Relaxed structures: CdZn2SeTe2

One point defect at a time was put into CdZn2SeTe2: Se vacancy; Se-on-Te antisite; Li interstitial. The perfect cell has 24 atoms. Its lattice was held, and the atoms relaxed.

A neutral Se vacancy in CdZn2SeTe2 (C222), 24-atom cell, relaxed in r2SCAN:
{"group": "F222", "cell": {"a": 8.489, "b": 14.863, "c": 19.634}, "sites": [["Cd", "4c", 0.25, 0.25, 0.25], ["Cd", "4d", 0.25, 0.25, 0.75], ["Cd", "8g", 0, 0, 0.2566], ["Se", "4b", 0, 0, 0.5], ["Se", "8h", 0.25, 0.25, 0.0057], ["Te", "16k", 0.1276, 0.1195, 0.1554], ["Te", "16k", 0.138, 0.1251, 0.652], ["Zn", "16k", 0.0936, 0.1422, 0.9374], ["Zn", "16k", 0.1193, 0.1215, 0.4241]]}

A neutral Se vacancy in CdZn2SeTe2 (C222), 24-atom cell, relaxed in PBEsol:
{"group": "F222", "cell": {"a": 8.436, "b": 14.736, "c": 19.322}, "sites": [["Cd", "4c", 0.25, 0.25, 0.25], ["Cd", "4d", 0.25, 0.25, 0.75], ["Cd", "8g", 0, 0, 0.2581], ["Se", "4b", 0, 0, 0.5], ["Se", "8h", 0.25, 0.25, 0.0066], ["Te", "16k", 0.1283, 0.1188, 0.1561], ["Te", "16k", 0.1417, 0.1246, 0.6508], ["Zn", "16k", 0.0916, 0.1407, 0.9384], ["Zn", "16k", 0.1183, 0.1224, 0.4241]]}

A neutral Se-on-Te antisite in CdZn2SeTe2 (C222), 24-atom cell, relaxed in r2SCAN:
24
Lattice="8.4892 0 0 4.2446 -7.4317 0 -4.2446 0 -9.817" pbc="T T T"
Se -0.039 -3.702 -9.793
Se 4.267 -3.703 -9.807
Se -2.145 -0.012 -9.807
Se 2.161 -0.014 -9.793
Zn 1.047 -5.556 -8.396
Zn 5.32 -5.592 -8.396
Zn -1.156 -1.862 -8.308
Zn 3.278 -1.854 -8.308
Te 3.183 -5.574 -6.772
Te 1.061 -1.858 -6.761
Se 5.306 -1.858 -6.792
Te 7.428 -5.574 -6.742
Cd 4.321 -3.648 -5.005
Cd 6.29 -0.068 -5.005
Cd 6.331 -7.426 -4.884
Cd 0.036 -3.721 -4.884
Te 9.551 -5.621 -3.059
Te 5.306 -5.527 -3.059
Te 3.206 -1.865 -3.074
Te 7.405 -1.851 -3.074
Zn 1.061 -1.858 -1.459
Zn 3.183 -5.574 -1.433
Zn 7.428 -5.574 -1.431
Zn 5.306 -1.858 -1.395

A neutral Se-on-Te antisite in CdZn2SeTe2 (C222), 24-atom cell, relaxed in PBEsol:
24
Lattice="8.4364 0 0 4.2182 -7.3678 0 -4.2182 0 -9.6611" pbc="T T T"
Se 4.241 -3.673 -9.653
Se -2.132 -0.011 -9.653
Se -0.043 -3.668 -9.636
Se 2.152 -0.016 -9.636
Zn 1.04 -5.508 -8.27
Zn 5.287 -5.544 -8.27
Zn -1.149 -1.85 -8.18
Zn 3.258 -1.834 -8.18
Te 3.164 -5.526 -6.669
Te 1.055 -1.842 -6.657
Se 5.273 -1.842 -6.688
Te 7.382 -5.526 -6.637
Cd 4.297 -3.617 -4.929
Cd 6.248 -0.067 -4.929
Cd 6.289 -7.361 -4.803
Cd 0.038 -3.69 -4.803
Te 9.489 -5.581 -3.008
Te 5.275 -5.471 -3.008
Te 3.187 -1.851 -3.023
Te 7.358 -1.833 -3.023
Zn 3.164 -5.526 -1.406
Zn 7.382 -5.526 -1.394
Zn 1.055 -1.842 -1.434
Zn 5.273 -1.842 -1.365

A neutral Li interstitial in CdZn2SeTe2 (C222), 24-atom cell, relaxed in r2SCAN:
25
Lattice="8.4892 0 0 4.2446 -7.4317 0 -4.2446 0 -9.817" pbc="T T T"
Zn 5.285 -5.803 -8.514
Zn 1.118 -5.604 -8.536
Li 6.691 -3.4 -8.536
Zn 3.274 -1.859 -8.537
Zn -0.927 -0.706 -7.835
Te 7.475 -5.649 -6.901
Te 1.14 -2.009 -6.888
Te 3.202 -5.596 -6.82
Te 5.29 -1.822 -6.763
Cd 2.172 -0.151 -5.056
Cd 8.422 -3.798 -4.99
Cd 4.357 -3.751 -4.868
Cd 6.315 -0.01 -4.817
Te 5.442 -5.717 -3.196
Te 9.673 -5.492 -3.069
Te 3.282 -1.86 -3.073
Te 7.504 -1.922 -3.117
Zn 3.366 -5.66 -1.529
Zn 7.542 -5.66 -1.521
Zn 5.402 -1.966 -1.483
Zn 1.152 -1.927 -1.513
Se 4.412 -3.863 -0.161
Se 6.436 -7.424 -0.093
Se 6.453 -0.08 -0.131
Se 8.616 -3.736 -0.039

A neutral Li interstitial in CdZn2SeTe2 (C222), 24-atom cell, relaxed in PBEsol:
25
Lattice="8.4364 0 0 4.2182 -7.3678 0 -4.2182 0 -9.6611" pbc="T T T"
Zn 5.217 -5.764 -8.39
Zn 1.113 -5.569 -8.407
Li 6.634 -3.362 -8.4
Zn 3.263 -1.826 -8.411
Zn -0.88 -0.688 -7.69
Te 7.416 -5.636 -6.812
Te 1.141 -2.043 -6.789
Te 3.17 -5.505 -6.693
Te 5.256 -1.795 -6.647
Cd 2.135 -0.175 -4.992
Cd 8.293 -3.783 -4.926
Cd 4.354 -3.707 -4.768
Cd 10.493 -7.35 -4.746
Te 5.424 -5.681 -3.14
Te 7.466 -1.886 -3.079
Te 9.624 -5.403 -3.023
Te 3.271 -1.827 -3.017
Zn 3.357 -5.609 -1.499
Zn 7.519 -5.639 -1.487
Zn 5.386 -1.95 -1.46
Zn 1.149 -1.926 -1.479
Se 4.388 -3.812 -0.149
Se 6.416 -0.069 -0.143
Se 2.183 -0.011 -0.084
Se 8.539 -3.713 -0.04
